Relaxed structures from a DFT study of Au on Al's site in Al2O3 (R-3c)

They can include metastable forms and reference structures, such as a clean host or a free molecule. Learned potentials proposed many of the starting structures, and made any amorphous part.

A periodic cell (Al31AuO48, atomic moments summing to 1.9 μB), relaxed in r2SCAN:
80
Lattice="-4.7595 -8.2436 0 -9.5189 0 0 -4.7595 -2.7479 -8.6638" pbc="T T T"
Al -9.533 -8.2 -8.458
Al -7.17 -4.156 -8.459
Al -11.854 -4.131 -8.46
Al -14.278 -8.245 -8.436
O -13.401 -9.6 -7.585
O -8.474 -9.42 -7.64
O -11.167 -8.365 -7.587
O -15.892 -8.324 -7.588
O -13.541 -6.806 -7.588
O -8.781 -6.738 -7.602
O -10.963 -5.513 -7.604
O -6.209 -5.488 -7.587
O -13.44 -4.44 -7.641
O -8.812 -4.235 -7.602
O -11.182 -2.633 -7.587
O -6.64 -2.629 -7.64
Al -11.892 -6.872 -6.753
Al -7.139 -6.864 -6.753
Al -9.526 -2.751 -6.752
Au -4.759 -2.748 -6.823
Al -16.625 -9.585 -6.267
Al -11.944 -9.604 -6.268
Al -14.268 -5.542 -6.268
Al -9.518 -5.496 -6.274
O -14.993 -9.726 -5.417
O -12.638 -8.121 -5.417
O -7.869 -8.123 -5.418
O -15.204 -6.885 -5.418
O -10.44 -6.864 -5.427
O -12.62 -5.61 -5.419
O -7.873 -5.609 -5.427
O -10.244 -4.014 -5.427
O -8.068 -2.754 -5.419
O -10.353 -9.669 -5.306
O -5.486 -4.131 -5.304
O -12.718 -2.687 -5.305
Al -14.278 -8.244 -4.573
Al -9.513 -8.214 -4.567
Al -11.875 -4.143 -4.566
Al -7.167 -4.132 -4.566
Al -11.904 -6.872 -4.102
Al -7.135 -6.872 -4.101
Al -9.519 -2.744 -4.101
Al -4.759 -2.747 -4.085
O -6.214 -8.244 -3.254
O -13.551 -6.983 -3.254
O -8.791 -6.974 -3.265
O -11.162 -5.388 -3.266
O -8.603 -4.127 -3.265
O -3.826 -4.117 -3.251
O -6.411 -2.873 -3.251
O -8.79 -1.26 -3.254
O -4.039 -1.255 -3.251
O -10.987 -8.227 -3.236
O -6.419 -5.403 -3.234
O -11.149 -2.859 -3.234
Al -9.519 -5.496 -2.422
Al -4.75 -5.496 -2.427
Al -7.142 -1.383 -2.428
Al -2.384 -1.366 -2.426
Al -14.277 -8.244 -1.921
Al -9.527 -8.245 -1.942
Al -11.894 -4.114 -1.942
Al -7.134 -4.13 -1.942
O -12.631 -8.356 -1.073
O -7.886 -8.355 -1.13
O -10.244 -6.756 -1.102
O -5.485 -6.762 -1.073
O -12.812 -5.48 -1.129
O -8.065 -5.495 -1.101
O -10.247 -4.239 -1.101
O -5.486 -4.231 -1.098
O -7.859 -2.651 -1.131
O -3.111 -2.637 -1.097
O -10.439 -1.37 -1.074
O -5.68 -1.377 -1.098
Al -7.167 -6.87 -0.277
Al -11.883 -6.844 -0.276
Al -9.505 -2.774 -0.277
Al -4.759 -2.748 -0.254

A periodic cell (Al31AuO48, charge +2), relaxed in r2SCAN:
80
Lattice="-4.7595 -8.2436 0 -9.5189 0 0 -4.7595 -2.7479 -8.6638" pbc="T T T"
Al -9.547 -8.2 -8.453
Al -7.162 -4.174 -8.452
Al -11.84 -4.121 -8.455
Al -14.276 -8.246 -8.437
O -13.364 -9.627 -7.588
O -8.559 -9.53 -7.586
O -11.17 -8.378 -7.572
O -15.927 -8.341 -7.592
O -13.533 -6.768 -7.592
O -8.79 -6.754 -7.588
O -10.968 -5.5 -7.589
O -6.194 -5.489 -7.571
O -13.485 -4.313 -7.582
O -8.792 -4.241 -7.588
O -6.5 -2.654 -7.58
O -11.184 -2.625 -7.574
Al -11.873 -6.867 -6.743
Al -7.152 -6.855 -6.744
Al -9.525 -2.772 -6.745
Au -4.753 -2.75 -6.661
Al -16.57 -9.553 -6.266
Al -11.994 -9.579 -6.261
Al -14.262 -5.605 -6.263
Al -9.517 -5.498 -6.26
O -14.979 -9.727 -5.412
O -10.316 -9.711 -5.355
O -12.641 -8.114 -5.409
O -7.867 -8.136 -5.419
O -15.207 -6.896 -5.41
O -10.437 -6.872 -5.418
O -12.626 -5.608 -5.416
O -7.866 -5.609 -5.419
O -5.462 -4.08 -5.353
O -10.246 -4.013 -5.419
O -8.058 -2.75 -5.416
O -12.764 -2.694 -5.357
Al -14.275 -8.245 -4.545
Al -9.486 -8.188 -4.547
Al -11.86 -4.177 -4.547
Al -7.201 -4.128 -4.547
Al -11.901 -6.884 -4.088
Al -7.124 -6.87 -4.089
Al -9.525 -2.742 -4.088
Al -4.758 -2.749 -3.915
O -10.966 -8.261 -3.267
O -6.398 -5.372 -3.267
O -11.184 -2.862 -3.265
O -6.212 -8.241 -3.24
O -13.545 -6.987 -3.24
O -8.774 -6.977 -3.246
O -11.169 -5.4 -3.246
O -8.607 -4.117 -3.246
O -3.826 -4.139 -3.238
O -6.427 -2.864 -3.236
O -8.793 -1.265 -3.242
O -4.017 -1.25 -3.237
Al -9.517 -5.498 -2.418
Al -4.756 -5.515 -2.409
Al -7.152 -1.367 -2.409
Al -2.362 -1.368 -2.408
Al -14.276 -8.246 -1.916
Al -9.505 -8.244 -1.914
Al -11.9 -4.134 -1.914
Al -7.145 -4.115 -1.914
O -12.627 -8.357 -1.069
O -7.86 -8.36 -1.078
O -10.232 -6.762 -1.093
O -5.486 -6.763 -1.068
O -12.824 -5.502 -1.08
O -8.063 -5.488 -1.092
O -10.252 -4.243 -1.092
O -5.491 -4.231 -1.092
O -7.868 -2.631 -1.079
O -3.108 -2.645 -1.091
O -10.436 -1.374 -1.066
O -5.671 -1.376 -1.093
Al -11.869 -6.869 -0.286
Al -7.151 -6.852 -0.283
Al -9.527 -2.773 -0.283
Al -4.757 -2.751 -0.243

A periodic cell (Al31AuO48, charge -2), relaxed in r2SCAN:
80
Lattice="-4.7595 -8.2436 0 -9.5189 0 0 -4.7595 -2.7479 -8.6638" pbc="T T T"
Al -14.284 -8.251 -8.425
Al -9.533 -8.202 -8.426
Al -7.182 -4.161 -8.427
Al -11.857 -4.145 -8.426
O -13.456 -9.583 -7.573
O -8.385 -9.263 -7.595
O -11.177 -8.367 -7.578
O -15.851 -8.302 -7.574
O -13.543 -6.867 -7.576
O -8.775 -6.719 -7.586
O -10.954 -5.543 -7.586
O -6.216 -5.502 -7.578
O -13.351 -4.609 -7.595
O -8.843 -4.245 -7.587
O -11.18 -2.638 -7.577
O -6.832 -2.636 -7.598
Au -4.764 -2.752 -7.428
Al -11.924 -6.891 -6.734
Al -7.122 -6.888 -6.734
Al -9.525 -2.733 -6.734
Al -9.524 -5.504 -6.26
Al -11.868 -9.651 -6.23
Al -16.704 -9.645 -6.227
Al -14.282 -5.458 -6.227
O -15.018 -9.734 -5.392
O -12.634 -8.149 -5.393
O -7.859 -8.114 -5.382
O -15.199 -6.876 -5.393
O -10.44 -6.874 -5.41
O -12.618 -5.642 -5.382
O -7.88 -5.613 -5.409
O -10.254 -4.026 -5.411
O -8.096 -2.756 -5.381
O -10.343 -9.658 -5.278
O -5.519 -4.136 -5.278
O -12.712 -2.719 -5.278
Al -14.284 -8.251 -4.567
Al -9.526 -8.25 -4.56
Al -11.901 -4.129 -4.559
Al -7.146 -4.132 -4.561
Al -4.766 -2.757 -4.27
Al -11.906 -6.881 -4.087
Al -7.141 -6.877 -4.087
Al -9.527 -2.752 -4.087
O -8.802 -6.976 -3.255
O -11.162 -5.391 -3.256
O -8.608 -4.141 -3.256
O -6.219 -8.253 -3.236
O -11.002 -8.219 -3.198
O -13.558 -6.989 -3.236
O -6.436 -5.424 -3.196
O -3.832 -4.121 -3.243
O -11.136 -2.868 -3.196
O -6.415 -2.881 -3.244
O -8.795 -1.266 -3.236
O -4.05 -1.264 -3.244
Al -9.524 -5.503 -2.408
Al -4.751 -5.488 -2.419
Al -7.138 -1.401 -2.418
Al -2.405 -1.378 -2.421
Al -14.284 -8.252 -1.893
Al -9.541 -8.257 -1.947
Al -11.904 -4.112 -1.946
Al -7.13 -4.139 -1.944
O -12.616 -8.355 -1.068
O -7.903 -8.363 -1.141
O -10.25 -6.761 -1.095
O -5.51 -6.755 -1.069
O -12.811 -5.48 -1.139
O -8.072 -5.505 -1.095
O -10.251 -4.248 -1.097
O -5.489 -4.236 -1.077
O -7.862 -2.669 -1.139
O -3.122 -2.643 -1.079
O -10.448 -1.402 -1.07
O -5.684 -1.388 -1.079
Al -7.21 -6.885 -0.232
Al -11.875 -6.816 -0.23
Al -9.486 -2.812 -0.23
Al -4.766 -2.755 -0.234

A periodic cell (Al31AuO48, charge -4), relaxed in r2SCAN:
80
Lattice="-4.7595 -8.2436 0 -9.5189 0 0 -4.7595 -2.7479 -8.6638" pbc="T T T"
Al -7.13 -4.123 -8.521
Al -14.294 -8.275 -8.437
Al -11.885 -4.154 -8.423
Al -9.42 -8.177 -8.168
O -8.776 -6.509 -7.779
O -6.61 -2.63 -7.661
Au -9.105 -10.434 -7.621
O -13.387 -9.597 -7.602
O -15.915 -8.379 -7.605
O -11.193 -8.317 -7.586
O -13.578 -6.844 -7.582
O -10.995 -5.52 -7.587
O -6.23 -5.512 -7.595
O -13.451 -4.471 -7.601
O -8.797 -4.175 -7.628
O -11.091 -2.692 -7.617
Al -7.193 -6.881 -6.83
Al -9.506 -2.727 -6.762
Al -11.944 -6.878 -6.734
O -8.483 -8.165 -6.386
Al -11.826 -9.692 -6.278
Al -9.535 -5.478 -6.341
Al -14.311 -5.433 -6.267
Al -16.775 -9.613 -6.067
O -14.966 -9.759 -5.425
O -12.627 -8.164 -5.424
O -15.252 -6.941 -5.418
O -10.465 -6.836 -5.428
O -12.649 -5.653 -5.406
O -7.903 -5.708 -5.439
O -10.247 -4.043 -5.421
O -8.068 -2.807 -5.436
O -10.355 -9.709 -5.276
O -5.548 -4.143 -5.316
O -12.75 -2.818 -5.263
Al -9.418 -8.269 -4.759
Al -11.901 -4.176 -4.556
Al -7.161 -4.201 -4.583
O -7.589 -8.656 -4.499
Al -14.239 -8.266 -4.54
Al -4.804 -2.805 -4.245
Al -11.87 -6.898 -4.102
Al -9.505 -2.772 -4.121
Al -7.075 -6.96 -4.004
O -8.812 -6.981 -3.269
O -11.157 -5.39 -3.256
O -8.623 -4.176 -3.283
O -6.462 -2.932 -3.266
O -8.738 -1.32 -3.292
O -10.995 -8.227 -3.237
O -13.481 -6.963 -3.244
O -6.44 -5.437 -3.229
O -3.828 -4.178 -3.225
O -11.125 -2.86 -3.236
O -5.985 -8.204 -3.101
O -4.255 -1.469 -3.07
Al -2.475 -1.293 -2.718
Al -7.115 -1.419 -2.46
Al -9.529 -5.524 -2.411
Al -4.75 -5.513 -2.344
Al -9.564 -8.287 -1.999
Al -7.128 -4.151 -1.955
Al -11.907 -4.092 -1.932
Al -14.241 -8.249 -1.832
O -12.549 -8.417 -1.179
O -7.88 -8.342 -1.211
O -5.553 -6.725 -1.165
O -10.247 -6.777 -1.106
O -12.79 -5.484 -1.052
O -8.079 -5.503 -1.105
O -10.248 -4.251 -1.096
O -5.496 -4.214 -1.123
O -7.868 -2.701 -1.128
O -3.068 -2.607 -1.128
O -5.721 -1.39 -1.079
O -10.369 -1.388 -1.023
Al -4.747 -2.714 -0.362
Al -7.148 -6.876 -0.272
Al -11.883 -6.916 -0.207
Al -9.489 -2.783 -0.229

A periodic cell (Al31AuO48, charge -3, atomic moments summing to 0.7 μB), relaxed in r2SCAN:
80
Lattice="-4.7595 -8.2436 0 -9.5189 0 0 -4.7595 -2.7479 -8.6638" pbc="T T T"
Al -14.282 -8.251 -8.442
Al -9.544 -8.234 -8.41
Al -7.152 -4.156 -8.412
Al -11.879 -4.12 -8.41
Au -4.762 -2.749 -7.682
O -13.478 -9.568 -7.58
O -11.195 -8.354 -7.577
O -15.823 -8.288 -7.58
O -13.545 -6.896 -7.58
O -8.783 -6.715 -7.587
O -10.947 -5.538 -7.587
O -6.218 -5.523 -7.578
O -8.844 -4.253 -7.588
O -11.159 -2.629 -7.577
O -8.339 -9.181 -7.536
O -13.307 -4.684 -7.54
O -6.925 -2.64 -7.541
Al -11.937 -6.874 -6.74
Al -7.13 -6.907 -6.741
Al -9.505 -2.728 -6.741
Al -9.525 -5.503 -6.27
Al -16.706 -9.659 -6.217
Al -11.853 -9.647 -6.22
Al -14.291 -5.449 -6.219
O -15.024 -9.732 -5.384
O -12.632 -8.155 -5.385
O -7.846 -8.109 -5.362
O -15.194 -6.87 -5.384
O -10.436 -6.872 -5.413
O -12.619 -5.655 -5.362
O -7.883 -5.61 -5.413
O -10.254 -4.03 -5.413
O -8.108 -2.747 -5.363
O -10.32 -9.657 -5.302
O -5.53 -4.117 -5.301
O -12.722 -2.737 -5.299
Al -9.521 -8.249 -4.564
Al -11.903 -4.134 -4.563
Al -7.149 -4.129 -4.565
Al -14.283 -8.251 -4.542
Al -4.765 -2.756 -4.298
Al -11.907 -6.887 -4.086
Al -7.135 -6.875 -4.087
Al -9.531 -2.748 -4.086
O -8.796 -6.974 -3.253
O -11.162 -5.399 -3.253
O -8.614 -4.138 -3.254
O -3.84 -4.126 -3.251
O -6.414 -2.87 -3.252
O -4.04 -1.269 -3.252
O -6.22 -8.252 -3.236
O -10.975 -8.224 -3.225
O -13.557 -6.99 -3.236
O -6.445 -5.398 -3.226
O -11.154 -2.889 -3.224
O -8.796 -1.267 -3.236
Al -9.524 -5.503 -2.408
Al -4.764 -5.487 -2.425
Al -7.131 -1.391 -2.425
Al -2.4 -1.389 -2.425
Al -9.533 -8.262 -1.944
Al -11.909 -4.118 -1.943
Al -7.132 -4.131 -1.944
Al -14.284 -8.251 -1.818
O -12.53 -8.34 -1.155
O -5.568 -6.689 -1.158
O -10.478 -1.481 -1.153
O -7.893 -8.366 -1.138
O -10.248 -6.76 -1.103
O -12.819 -5.487 -1.137
O -8.074 -5.502 -1.103
O -10.25 -4.249 -1.103
O -5.494 -4.225 -1.079
O -7.864 -2.659 -1.139
O -3.13 -2.654 -1.08
O -5.672 -1.39 -1.079
Al -7.211 -6.888 -0.212
Al -11.878 -6.814 -0.211
Al -9.483 -2.808 -0.212
Al -4.766 -2.756 -0.231

A periodic cell (Al31AuO48, charge -1, atomic moments summing to 1 μB), relaxed in r2SCAN:
80
Lattice="-4.7595 -8.2436 0 -9.5189 0 0 -4.7595 -2.7479 -8.6638" pbc="T T T"
Al -7.19 -4.154 -8.451
Al -11.846 -4.131 -8.459
Al -14.276 -8.225 -8.432
Al -9.522 -8.207 -8.45
O -13.417 -4.465 -7.656
O -13.444 -9.567 -7.575
O -8.399 -9.351 -7.636
O -11.168 -8.369 -7.59
O -15.861 -8.304 -7.584
O -13.536 -6.797 -7.587
O -8.779 -6.73 -7.598
O -10.968 -5.524 -7.602
O -6.212 -5.485 -7.586
O -8.841 -4.247 -7.602
O -11.175 -2.637 -7.583
O -6.805 -2.638 -7.63
Au -4.778 -2.723 -7.036
Al -11.9 -6.881 -6.749
Al -7.126 -6.874 -6.747
Al -9.523 -2.74 -6.747
Al -11.933 -9.625 -6.269
Al -14.271 -5.499 -6.252
Al -9.518 -5.495 -6.272
Al -16.657 -9.623 -6.239
O -14.996 -9.729 -5.404
O -10.329 -9.671 -5.351
O -12.635 -8.129 -5.413
O -7.863 -8.116 -5.409
O -15.197 -6.879 -5.409
O -10.438 -6.867 -5.428
O -12.612 -5.615 -5.413
O -7.869 -5.607 -5.424
O -10.241 -4.019 -5.417
O -8.08 -2.752 -5.398
O -5.489 -4.142 -5.284
O -12.674 -2.685 -5.234
Al -14.279 -8.246 -4.574
Al -9.517 -8.233 -4.577
Al -11.876 -4.129 -4.559
Al -7.145 -4.13 -4.568
Al -4.737 -2.762 -4.185
Al -11.902 -6.871 -4.103
Al -7.136 -6.873 -4.101
Al -9.515 -2.746 -4.094
O -6.213 -8.246 -3.25
O -8.797 -6.972 -3.273
O -11.156 -5.387 -3.266
O -8.595 -4.134 -3.263
O -6.4 -2.872 -3.26
O -4.053 -1.255 -3.258
O -10.995 -8.229 -3.237
O -13.55 -6.983 -3.249
O -6.424 -5.417 -3.211
O -3.819 -4.12 -3.241
O -11.118 -2.862 -3.19
O -8.788 -1.257 -3.246
Al -9.515 -5.499 -2.42
Al -4.743 -5.489 -2.425
Al -7.136 -1.394 -2.432
Al -2.396 -1.368 -2.432
Al -9.536 -8.248 -1.96
Al -14.277 -8.245 -1.913
Al -11.894 -4.108 -1.944
Al -7.128 -4.136 -1.949
O -7.902 -8.358 -1.157
O -12.624 -8.351 -1.066
O -10.245 -6.756 -1.11
O -5.487 -6.77 -1.056
O -12.805 -5.477 -1.139
O -8.067 -5.496 -1.098
O -10.244 -4.24 -1.097
O -5.485 -4.237 -1.091
O -7.857 -2.659 -1.143
O -3.117 -2.635 -1.089
O -10.443 -1.366 -1.06
O -5.683 -1.381 -1.099
Al -7.195 -6.886 -0.262
Al -11.866 -6.826 -0.258
Al -9.5 -2.776 -0.27
Al -4.766 -2.754 -0.249

A periodic cell (Al31AuO48, charge +1, atomic moments summing to 0.9 μB), relaxed in r2SCAN:
80
Lattice="-4.7595 -8.2436 0 -9.5189 0 0 -4.7595 -2.7479 -8.6638" pbc="T T T"
Al -9.546 -8.204 -8.464
Al -7.182 -4.153 -8.463
Al -11.842 -4.125 -8.471
Al -14.288 -8.236 -8.443
O -13.413 -9.596 -7.591
O -8.528 -9.504 -7.616
O -11.176 -8.367 -7.593
O -15.923 -8.338 -7.593
O -13.542 -6.763 -7.599
O -8.792 -6.751 -7.6
O -10.974 -5.504 -7.603
O -6.205 -5.483 -7.585
O -13.473 -4.338 -7.624
O -8.816 -4.24 -7.603
O -11.192 -2.632 -7.577
O -6.649 -2.624 -7.642
Al -11.883 -6.87 -6.756
Al -7.149 -6.86 -6.755
Al -9.529 -2.76 -6.75
Au -4.764 -2.761 -6.739
Al -11.986 -9.595 -6.298
Al -14.263 -5.582 -6.271
Al -9.517 -5.494 -6.274
Al -16.595 -9.58 -6.247
O -14.98 -9.728 -5.412
O -10.304 -9.701 -5.4
O -12.635 -8.12 -5.425
O -7.87 -8.128 -5.426
O -15.203 -6.89 -5.421
O -10.438 -6.868 -5.434
O -12.621 -5.604 -5.426
O -7.864 -5.605 -5.432
O -5.464 -4.089 -5.366
O -10.238 -4.016 -5.422
O -8.061 -2.749 -5.422
O -12.693 -2.681 -5.259
Al -14.273 -8.246 -4.565
Al -9.498 -8.198 -4.566
Al -7.179 -4.124 -4.565
Al -11.854 -4.157 -4.549
Al -11.9 -6.877 -4.106
Al -7.129 -6.869 -4.104
Al -9.517 -2.742 -4.095
Al -4.724 -2.756 -4.002
O -10.976 -8.252 -3.275
O -6.212 -8.243 -3.258
O -13.545 -6.985 -3.255
O -8.784 -6.97 -3.268
O -11.163 -5.396 -3.26
O -6.403 -5.382 -3.266
O -8.595 -4.12 -3.259
O -6.403 -2.863 -3.263
O -8.788 -1.26 -3.252
O -4.035 -1.247 -3.253
O -3.822 -4.137 -3.237
O -11.145 -2.866 -3.224
Al -9.516 -5.497 -2.424
Al -4.753 -5.51 -2.419
Al -7.144 -1.377 -2.429
Al -2.374 -1.366 -2.422
Al -14.277 -8.245 -1.928
Al -9.522 -8.242 -1.943
Al -11.898 -4.125 -1.926
Al -7.139 -4.123 -1.937
O -12.627 -8.355 -1.078
O -7.886 -8.359 -1.129
O -10.247 -6.761 -1.108
O -5.489 -6.764 -1.079
O -12.821 -5.495 -1.1
O -8.067 -5.491 -1.104
O -10.252 -4.245 -1.093
O -5.491 -4.232 -1.101
O -7.867 -2.639 -1.109
O -3.115 -2.64 -1.096
O -10.442 -1.363 -1.072
O -5.68 -1.376 -1.106
Al -11.877 -6.859 -0.278
Al -7.173 -6.869 -0.292
Al -9.527 -2.766 -0.29
Al -4.763 -2.75 -0.253

A periodic cell (Al31AuO48, charge -1, atomic moments summing to 0.9 μB), relaxed in r2SCAN:
80
Lattice="-4.7595 -8.2436 0 -9.5189 0 0 -4.7595 -2.7479 -8.6638" pbc="T T T"
Al -9.525 -8.183 -8.45
Al -7.168 -4.161 -8.458
Al -14.262 -8.252 -8.43
Al -11.868 -4.131 -8.45
O -6.663 -2.637 -7.653
O -13.396 -9.607 -7.585
O -8.407 -9.278 -7.629
O -11.165 -8.362 -7.585
O -15.838 -8.303 -7.573
O -13.539 -6.838 -7.582
O -8.776 -6.706 -7.601
O -10.963 -5.514 -7.599
O -6.217 -5.494 -7.583
O -13.424 -4.528 -7.635
O -8.816 -4.228 -7.605
O -11.177 -2.627 -7.589
Au -4.733 -2.74 -7.031
Al -11.906 -6.877 -6.749
Al -7.13 -6.87 -6.746
Al -9.522 -2.744 -6.749
Al -16.65 -9.585 -6.271
Al -11.902 -9.624 -6.254
Al -9.521 -5.495 -6.274
Al -14.289 -5.491 -6.238
O -15.001 -9.727 -5.415
O -12.635 -8.132 -5.412
O -7.861 -8.116 -5.399
O -15.204 -6.882 -5.404
O -10.44 -6.867 -5.424
O -12.62 -5.623 -5.411
O -7.882 -5.613 -5.417
O -10.25 -4.013 -5.428
O -8.073 -2.755 -5.412
O -12.73 -2.707 -5.351
O -10.356 -9.665 -5.287
O -5.51 -4.171 -5.23
Al -14.278 -8.244 -4.576
Al -9.523 -8.234 -4.569
Al -11.893 -4.131 -4.58
Al -7.16 -4.14 -4.558
Al -4.784 -2.762 -4.187
Al -11.902 -6.87 -4.101
Al -7.14 -6.874 -4.094
Al -9.516 -2.745 -4.104
O -13.553 -6.983 -3.252
O -8.802 -6.977 -3.263
O -11.158 -5.38 -3.272
O -8.608 -4.133 -3.265
O -3.82 -4.105 -3.258
O -8.792 -1.259 -3.25
O -4.048 -1.266 -3.263
O -10.999 -8.217 -3.212
O -6.213 -8.248 -3.248
O -6.439 -5.426 -3.189
O -11.148 -2.853 -3.239
O -6.417 -2.877 -3.241
Al -9.522 -5.498 -2.417
Al -4.744 -5.484 -2.432
Al -7.143 -1.392 -2.424
Al -2.399 -1.366 -2.433
Al -11.896 -4.104 -1.959
Al -14.28 -8.245 -1.913
Al -9.536 -8.246 -1.95
Al -7.133 -4.134 -1.943
O -12.806 -5.466 -1.156
O -12.637 -8.35 -1.059
O -7.893 -8.357 -1.144
O -10.248 -6.754 -1.096
O -5.478 -6.761 -1.064
O -8.066 -5.503 -1.095
O -10.248 -4.238 -1.109
O -5.483 -4.228 -1.091
O -7.859 -2.659 -1.137
O -3.115 -2.63 -1.097
O -10.439 -1.38 -1.072
O -5.687 -1.376 -1.092
Al -7.166 -6.878 -0.266
Al -11.888 -6.814 -0.257
Al -9.499 -2.796 -0.258
Al -4.763 -2.741 -0.247

A periodic cell (Al31AuO48, charge +2), relaxed in HSE06:
80
Lattice="-4.7595 -8.2436 0 -9.5189 0 0 -4.7595 -2.7479 -8.6638" pbc="T T T"
Al -9.547 -8.201 -8.454
Al -7.16 -4.172 -8.454
Al -11.842 -4.12 -8.454
Al -14.275 -8.246 -8.434
O -13.361 -9.628 -7.589
O -8.574 -9.549 -7.581
O -11.172 -8.377 -7.574
O -15.928 -8.344 -7.59
O -13.536 -6.762 -7.59
O -8.792 -6.754 -7.587
O -10.967 -5.497 -7.588
O -6.193 -5.492 -7.574
O -13.495 -4.289 -7.579
O -8.789 -4.241 -7.586
O -6.478 -2.655 -7.581
O -11.182 -2.622 -7.575
Al -11.873 -6.866 -6.744
Al -7.153 -6.855 -6.744
Al -9.522 -2.772 -6.743
Au -4.756 -2.75 -6.65
Al -12 -9.577 -6.267
Al -16.567 -9.55 -6.268
Al -14.261 -5.61 -6.266
Al -9.516 -5.498 -6.261
O -14.981 -9.729 -5.411
O -10.307 -9.721 -5.375
O -12.64 -8.116 -5.41
O -7.866 -8.136 -5.417
O -15.207 -6.894 -5.41
O -10.438 -6.872 -5.418
O -12.625 -5.61 -5.416
O -7.864 -5.611 -5.419
O -5.463 -4.07 -5.374
O -10.246 -4.013 -5.419
O -8.057 -2.751 -5.417
O -12.779 -2.7 -5.374
Al -14.275 -8.246 -4.545
Al -9.487 -8.186 -4.545
Al -11.858 -4.179 -4.544
Al -7.203 -4.129 -4.545
Al -11.9 -6.886 -4.088
Al -7.122 -6.868 -4.088
Al -9.526 -2.74 -4.089
Al -4.757 -2.75 -3.901
O -10.963 -8.259 -3.265
O -6.402 -5.37 -3.265
O -11.182 -2.864 -3.265
O -6.211 -8.242 -3.241
O -13.545 -6.987 -3.241
O -8.775 -6.979 -3.247
O -11.17 -5.398 -3.247
O -8.604 -4.116 -3.247
O -3.827 -4.138 -3.237
O -6.423 -2.862 -3.236
O -8.793 -1.262 -3.242
O -4.018 -1.25 -3.237
Al -9.516 -5.498 -2.416
Al -4.759 -5.517 -2.408
Al -7.152 -1.365 -2.408
Al -2.359 -1.369 -2.408
Al -14.276 -8.246 -1.917
Al -9.506 -8.243 -1.912
Al -11.899 -4.134 -1.912
Al -7.143 -4.116 -1.912
O -12.624 -8.357 -1.07
O -7.857 -8.362 -1.077
O -10.234 -6.761 -1.091
O -5.488 -6.762 -1.07
O -12.825 -5.503 -1.077
O -8.064 -5.488 -1.091
O -10.25 -4.247 -1.091
O -5.489 -4.233 -1.089
O -7.867 -2.63 -1.078
O -3.108 -2.645 -1.089
O -10.437 -1.378 -1.069
O -5.674 -1.375 -1.089
Al -11.87 -6.869 -0.283
Al -7.152 -6.851 -0.283
Al -9.527 -2.775 -0.283
Al -4.757 -2.75 -0.238

A periodic cell (Al31AuO48, charge +1, net moment 1 μB), relaxed in HSE06:
80
Lattice="-4.7595 -8.2436 0 -9.5189 0 0 -4.7595 -2.7479 -8.6638" pbc="T T T"
Al -9.55 -8.206 -8.464
Al -7.181 -4.152 -8.462
Al -11.846 -4.122 -8.469
Al -14.29 -8.237 -8.442
O -13.414 -9.596 -7.592
O -8.544 -9.521 -7.618
O -11.18 -8.365 -7.594
O -15.929 -8.342 -7.592
O -13.542 -6.764 -7.6
O -8.794 -6.752 -7.599
O -10.974 -5.503 -7.602
O -6.203 -5.486 -7.588
O -13.48 -4.326 -7.623
O -8.815 -4.242 -7.601
O -11.188 -2.629 -7.578
O -6.639 -2.623 -7.643
Al -11.882 -6.87 -6.755
Al -7.15 -6.86 -6.756
Al -9.528 -2.76 -6.75
Au -4.745 -2.751 -6.724
Al -11.987 -9.593 -6.301
Al -14.261 -5.588 -6.277
Al -9.518 -5.494 -6.273
Al -16.594 -9.581 -6.247
O -14.98 -9.727 -5.412
O -10.302 -9.707 -5.404
O -12.636 -8.12 -5.425
O -7.869 -8.127 -5.427
O -15.203 -6.889 -5.422
O -10.439 -6.869 -5.432
O -12.621 -5.606 -5.425
O -7.862 -5.606 -5.433
O -5.462 -4.08 -5.386
O -10.236 -4.016 -5.421
O -8.061 -2.748 -5.423
O -12.691 -2.68 -5.255
Al -14.272 -8.245 -4.563
Al -9.498 -8.201 -4.568
Al -7.179 -4.123 -4.565
Al -11.853 -4.157 -4.548
Al -11.9 -6.878 -4.106
Al -7.128 -6.868 -4.104
Al -9.518 -2.74 -4.095
Al -4.72 -2.751 -3.994
O -10.972 -8.252 -3.275
O -6.211 -8.242 -3.257
O -13.545 -6.985 -3.255
O -8.785 -6.971 -3.27
O -11.165 -5.395 -3.259
O -6.402 -5.378 -3.271
O -8.594 -4.119 -3.259
O -6.4 -2.863 -3.265
O -8.788 -1.259 -3.252
O -3.825 -4.138 -3.236
O -11.145 -2.868 -3.221
O -4.034 -1.245 -3.249
Al -9.516 -5.497 -2.424
Al -4.755 -5.511 -2.418
Al -7.143 -1.376 -2.429
Al -2.372 -1.366 -2.421
Al -14.276 -8.244 -1.926
Al -9.523 -8.242 -1.942
Al -11.898 -4.125 -1.923
Al -7.14 -4.123 -1.937
O -12.624 -8.356 -1.083
O -7.886 -8.36 -1.128
O -10.247 -6.761 -1.108
O -5.493 -6.762 -1.084
O -12.823 -5.496 -1.095
O -8.069 -5.492 -1.107
O -10.251 -4.246 -1.093
O -5.492 -4.232 -1.101
O -7.866 -2.639 -1.108
O -3.115 -2.641 -1.095
O -10.443 -1.365 -1.074
O -5.681 -1.377 -1.105
Al -11.879 -6.863 -0.277
Al -7.174 -6.871 -0.292
Al -9.527 -2.765 -0.29
Al -4.764 -2.751 -0.251
